Relaxed structures: BaNiO2

Films of BaNiO2 with (100) faces were cut to different thicknesses. Each has the bulk's composition, and bare surfaces. The in-plane lattice was held at the bulk's, and all atoms relaxed.

BaNiO2 (Cmcm), relaxed in r2SCAN:
{"group": "Cmcm", "cell": {"a": 5.707, "b": 9.255, "c": 4.749}, "sites": [["Ba", "4c", 0, 0.3449, 0.75], ["Ni", "4a", 0, 0, 0], ["O", "8g", 0.2192, 0.0796, 0.75]]}

BaNiO2 (Cmcm), relaxed in r2SCAN+rVV10:
{"group": "Cmcm", "cell": {"a": 5.67, "b": 9.228, "c": 4.719}, "sites": [["Ba", "4c", 0, 0.3448, 0.75], ["Ni", "4a", 0, 0, 0], ["O", "8g", 0.2205, 0.0805, 0.75]]}

The (100) surface of BaNiO2 (Cmcm), 5.6 Å film, relaxed in r2SCAN:
16
Lattice="4.7501 0 0 0 9.2538 0 0 0 18.3006" pbc="T T F"
O 3.563 4.064 7.04
O 1.188 5.19 7.04
Ba 3.563 1.702 7.702
Ba 1.188 7.551 7.702
Ni 0 4.627 8.253
Ni 2.375 4.627 8.253
O 1.188 0.869 8.74
O 3.563 8.384 8.74
O 3.563 3.758 9.561
O 1.188 5.496 9.561
Ni 0 0 10.047
Ni 2.375 0 10.047
Ba 1.188 2.925 10.599
Ba 3.563 6.329 10.599
O 1.188 0.563 11.26
O 3.563 8.691 11.26

The (100) surface of BaNiO2 (Cmcm), 5.6 Å film, relaxed in PBEsol:
16
Lattice="4.7294 0 0 0 9.1762 0 0 0 18.3006" pbc="T T F"
O 3.547 4.034 7.035
O 1.182 5.142 7.035
Ba 3.547 1.677 7.746
Ba 1.182 7.499 7.746
Ni 0 4.588 8.245
Ni 2.365 4.588 8.245
O 1.182 0.884 8.746
O 3.547 8.292 8.746
O 3.547 3.704 9.554
O 1.182 5.473 9.554
Ni 0 0 10.055
Ni 2.365 0 10.055
Ba 1.182 2.911 10.555
Ba 3.547 6.265 10.555
O 1.182 0.554 11.266
O 3.547 8.622 11.266

The (100) surface of BaNiO2 (Cmcm), 5.6 Å film, relaxed in r2SCAN+rVV10:
16
Lattice="4.7188 0 0 0 9.2276 0 0 0 18.3006" pbc="T T F"
O 3.539 4.046 7.031
O 1.18 5.181 7.031
Ba 3.539 1.692 7.705
Ba 1.18 7.536 7.705
Ni 0 4.614 8.245
Ni 2.359 4.614 8.245
O 1.18 0.875 8.749
O 3.539 8.352 8.749
O 3.539 3.738 9.552
O 1.18 5.489 9.552
Ni 0 0 10.056
Ni 2.359 0 10.056
Ba 1.18 2.922 10.595
Ba 3.539 6.306 10.595
O 1.18 0.567 11.27
O 3.539 8.66 11.27

The (100) surface of BaNiO2 (Cmcm), 8.4 Å film, relaxed in r2SCAN:
24
Lattice="4.7501 0 0 0 9.2538 0 0 0 21.1141" pbc="T T F"
O 3.563 3.921 6.62
O 1.188 5.333 6.62
Ba 3.563 1.7 7.823
Ni 0 4.627 7.783
Ni 2.375 4.627 7.783
Ba 1.188 7.554 7.823
O 3.563 3.8 9.085
O 1.188 5.454 9.085
O 1.188 0.73 9.268
O 3.563 8.524 9.268
Ni 0 0 10.557
Ni 2.375 0 10.557
Ba 1.188 3.244 10.557
Ba 3.563 6.009 10.557
O 1.188 0.73 11.846
O 3.563 8.524 11.846
O 3.563 3.8 12.029
O 1.188 5.454 12.029
Ba 3.563 1.7 13.291
Ni 0 4.627 13.331
Ni 2.375 4.627 13.331
Ba 1.188 7.554 13.291
O 3.563 3.921 14.494
O 1.188 5.333 14.494

The (100) surface of BaNiO2 (Cmcm), 8.4 Å film, relaxed in PBEsol:
24
Lattice="4.7294 0 0 0 9.1762 0 0 0 21.1141" pbc="T T F"
O 3.547 3.883 6.656
O 1.182 5.293 6.656
Ni 0 4.588 7.816
Ni 2.365 4.588 7.816
Ba 3.547 1.642 7.91
Ba 1.182 7.534 7.91
O 3.547 3.766 9.109
O 1.182 5.41 9.109
O 1.182 0.772 9.251
O 3.547 8.405 9.251
Ni 0 0 10.557
Ni 2.365 0 10.557
Ba 1.182 3.208 10.557
Ba 3.547 5.968 10.557
O 1.182 0.772 11.863
O 3.547 8.405 11.863
O 3.547 3.766 12.005
O 1.182 5.41 12.005
Ba 3.547 1.642 13.204
Ba 1.182 7.534 13.204
Ni 0 4.588 13.298
Ni 2.365 4.588 13.298
O 3.547 3.883 14.458
O 1.182 5.293 14.458

The (100) surface of BaNiO2 (Cmcm), 8.4 Å film, relaxed in r2SCAN+rVV10:
24
Lattice="4.7188 0 0 0 9.2276 0 0 0 21.1141" pbc="T T F"
O 3.539 3.9 6.63
O 1.18 5.328 6.63
Ba 3.539 1.677 7.842
Ni 0 4.614 7.793
Ni 2.359 4.614 7.793
Ba 1.18 7.551 7.842
O 3.539 3.784 9.092
O 1.18 5.444 9.092
O 1.18 0.747 9.265
O 3.539 8.481 9.265
Ni 0 0 10.557
Ni 2.359 0 10.557
Ba 1.18 3.231 10.557
Ba 3.539 5.997 10.557
O 1.18 0.747 11.85
O 3.539 8.481 11.85
O 3.539 3.784 12.022
O 1.18 5.444 12.022
Ba 3.539 1.677 13.272
Ni 0 4.614 13.321
Ni 2.359 4.614 13.321
Ba 1.18 7.551 13.272
O 3.539 3.9 14.484
O 1.18 5.328 14.484

The (100) surface of BaNiO2 (Cmcm), 11.3 Å film, relaxed in r2SCAN:
32
Lattice="4.7501 0 0 0 9.2538 0 0 0 23.9277" pbc="T T F"
O 3.563 3.993 6.777
O 1.188 5.261 6.777
Ba 3.563 1.718 7.764
Ba 1.188 7.536 7.764
Ni 0 4.627 7.967
Ni 2.375 4.627 7.967
O 1.188 0.781 8.994
O 3.563 8.473 8.994
O 3.563 3.771 9.272
O 1.188 5.483 9.272
Ni 0 0 10.261
Ni 2.375 0 10.261
Ba 1.188 3.222 10.653
Ba 3.563 6.032 10.653
O 1.188 0.673 11.514
O 3.563 8.581 11.514
O 3.563 3.954 12.414
O 1.188 5.3 12.414
Ba 3.563 1.405 13.274
Ba 1.188 7.849 13.274
Ni 0 4.627 13.666
Ni 2.375 4.627 13.666
O 1.188 0.856 14.656
O 3.563 8.398 14.656
O 3.563 3.846 14.934
O 1.188 5.408 14.934
Ni 0 0 15.961
Ni 2.375 0 15.961
Ba 1.188 2.909 16.164
Ba 3.563 6.345 16.164
O 1.188 0.634 17.151
O 3.563 8.62 17.151

The (100) surface of BaNiO2 (Cmcm), 11.3 Å film, relaxed in PBEsol:
32
Lattice="4.7294 0 0 0 9.1762 0 0 0 23.9277" pbc="T T F"
O 3.547 3.967 6.832
O 1.182 5.209 6.832
Ba 3.547 1.69 7.841
Ba 1.182 7.486 7.841
Ni 0 4.588 8.022
Ni 2.365 4.588 8.022
O 1.182 0.797 9.015
O 3.547 8.379 9.015
O 3.547 3.722 9.322
O 1.182 5.454 9.322
Ni 0 0 10.282
Ni 2.365 0 10.282
Ba 1.182 3.194 10.666
Ba 3.547 5.982 10.666
O 1.182 0.672 11.528
O 3.547 8.504 11.528
O 3.547 3.916 12.4
O 1.182 5.26 12.4
Ba 3.547 1.394 13.262
Ba 1.182 7.782 13.262
Ni 0 4.588 13.645
Ni 2.365 4.588 13.645
O 1.182 0.866 14.605
O 3.547 8.31 14.605
O 3.547 3.791 14.913
O 1.182 5.385 14.913
Ni 0 0 15.906
Ni 2.365 0 15.906
Ba 1.182 2.898 16.087
Ba 3.547 6.278 16.087
O 1.182 0.621 17.096
O 3.547 8.555 17.096

The (100) surface of BaNiO2 (Cmcm), 11.3 Å film, relaxed in r2SCAN+rVV10:
32
Lattice="4.7188 0 0 0 9.2276 0 0 0 23.9277" pbc="T T F"
O 3.539 3.976 6.792
O 1.18 5.251 6.792
Ba 3.539 1.706 7.781
Ba 1.18 7.521 7.781
Ni 0 4.614 7.984
Ni 2.359 4.614 7.984
O 1.18 0.789 9.01
O 3.539 8.439 9.01
O 3.539 3.751 9.287
O 1.18 5.477 9.287
Ni 0 0 10.277
Ni 2.359 0 10.277
Ba 1.18 3.211 10.662
Ba 3.539 6.016 10.662
O 1.18 0.679 11.529
O 3.539 8.549 11.529
O 3.539 3.935 12.398
O 1.18 5.293 12.398
Ba 3.539 1.402 13.266
Ba 1.18 7.825 13.266
Ni 0 4.614 13.651
Ni 2.359 4.614 13.651
O 1.18 0.863 14.64
O 3.539 8.365 14.64
O 3.539 3.825 14.917
O 1.18 5.403 14.917
Ni 0 0 15.944
Ni 2.359 0 15.944
Ba 1.18 2.908 16.147
Ba 3.539 6.32 16.147
O 1.18 0.638 17.135
O 3.539 8.59 17.135

The (100) surface of BaNiO2 (Cmcm), 14.1 Å film, relaxed in r2SCAN:
40
Lattice="4.7501 0 0 0 9.2538 0 0 0 26.7412" pbc="T T F"
O 3.563 3.951 6.647
O 1.188 5.303 6.647
Ba 3.563 1.709 7.758
Ni 0 4.627 7.822
Ni 2.375 4.627 7.822
Ba 1.188 7.545 7.758
O 1.188 0.751 9.111
O 3.563 3.786 9.125
O 1.188 5.467 9.125
O 3.563 8.502 9.111
Ni 0 0 10.389
Ni 2.375 0 10.389
Ba 1.188 3.218 10.551
Ba 3.563 6.036 10.551
O 1.188 0.694 11.659
O 3.563 8.56 11.659
O 3.563 3.873 12.139
O 1.188 5.381 12.139
Ba 3.563 1.436 13.371
Ni 0 4.627 13.371
Ni 2.375 4.627 13.371
Ba 1.188 7.818 13.371
O 3.563 3.873 14.602
O 1.188 5.381 14.602
O 1.188 0.694 15.082
O 3.563 8.56 15.082
Ba 1.188 3.218 16.191
Ba 3.563 6.036 16.191
Ni 0 0 16.352
Ni 2.375 0 16.352
O 1.188 0.751 17.63
O 3.563 3.786 17.616
O 1.188 5.467 17.616
O 3.563 8.502 17.63
Ni 0 4.627 18.919
Ni 2.375 4.627 18.919
Ba 3.563 1.709 18.983
Ba 1.188 7.545 18.983
O 3.563 3.951 20.094
O 1.188 5.303 20.094

The (100) surface of BaNiO2 (Cmcm), 14.1 Å film, relaxed in PBEsol:
40
Lattice="4.7294 0 0 0 9.1762 0 0 0 26.7412" pbc="T T F"
O 3.547 3.916 6.722
O 1.182 5.26 6.722
Ba 3.547 1.665 7.869
Ni 0 4.588 7.896
Ni 2.365 4.588 7.896
Ba 1.182 7.512 7.869
O 1.182 0.78 9.14
O 3.547 8.396 9.14
O 3.547 3.751 9.19
O 1.182 5.425 9.19
Ni 0 0 10.428
Ni 2.365 0 10.428
Ba 1.182 3.185 10.6
Ba 3.547 5.991 10.6
O 1.182 0.703 11.695
O 3.547 8.473 11.695
O 3.547 3.83 12.147
O 1.182 5.346 12.147
Ba 3.547 1.415 13.371
Ni 0 4.588 13.371
Ni 2.365 4.588 13.371
Ba 1.182 7.761 13.371
O 3.547 3.83 14.594
O 1.182 5.346 14.594
O 1.182 0.703 15.046
O 3.547 8.473 15.046
Ba 1.182 3.185 16.141
Ba 3.547 5.991 16.141
Ni 0 0 16.313
Ni 2.365 0 16.313
O 1.182 0.78 17.601
O 3.547 3.751 17.551
O 1.182 5.425 17.551
O 3.547 8.396 17.601
Ni 0 4.588 18.845
Ni 2.365 4.588 18.845
Ba 3.547 1.665 18.872
Ba 1.182 7.512 18.872
O 3.547 3.916 20.02
O 1.182 5.26 20.02

The (100) surface of BaNiO2 (Cmcm), 14.1 Å film, relaxed in r2SCAN+rVV10:
40
Lattice="4.7188 0 0 0 9.2276 0 0 0 26.7412" pbc="T T F"
O 3.539 3.932 6.673
O 1.18 5.295 6.673
Ba 3.539 1.695 7.784
Ni 0 4.614 7.85
Ni 2.359 4.614 7.85
Ba 1.18 7.532 7.784
O 1.18 0.758 9.133
O 3.539 8.47 9.133
O 3.539 3.767 9.152
O 1.18 5.46 9.152
Ni 0 0 10.41
Ni 2.359 0 10.41
Ba 1.18 3.207 10.568
Ba 3.539 6.021 10.568
O 1.18 0.701 11.679
O 3.539 8.527 11.679
O 3.539 3.854 12.14
O 1.18 5.374 12.14
Ba 3.539 1.431 13.371
Ni 0 4.614 13.371
Ni 2.359 4.614 13.371
Ba 1.18 7.796 13.371
O 3.539 3.854 14.601
O 1.18 5.374 14.601
O 1.18 0.701 15.063
O 3.539 8.527 15.063
Ba 1.18 3.207 16.173
Ba 3.539 6.021 16.173
Ni 0 0 16.331
Ni 2.359 0 16.331
O 1.18 0.758 17.608
O 3.539 3.767 17.59
O 1.18 5.46 17.59
O 3.539 8.47 17.608
Ni 0 4.614 18.891
Ni 2.359 4.614 18.891
Ba 3.539 1.695 18.957
Ba 1.18 7.532 18.957
O 3.539 3.932 20.068
O 1.18 5.295 20.068
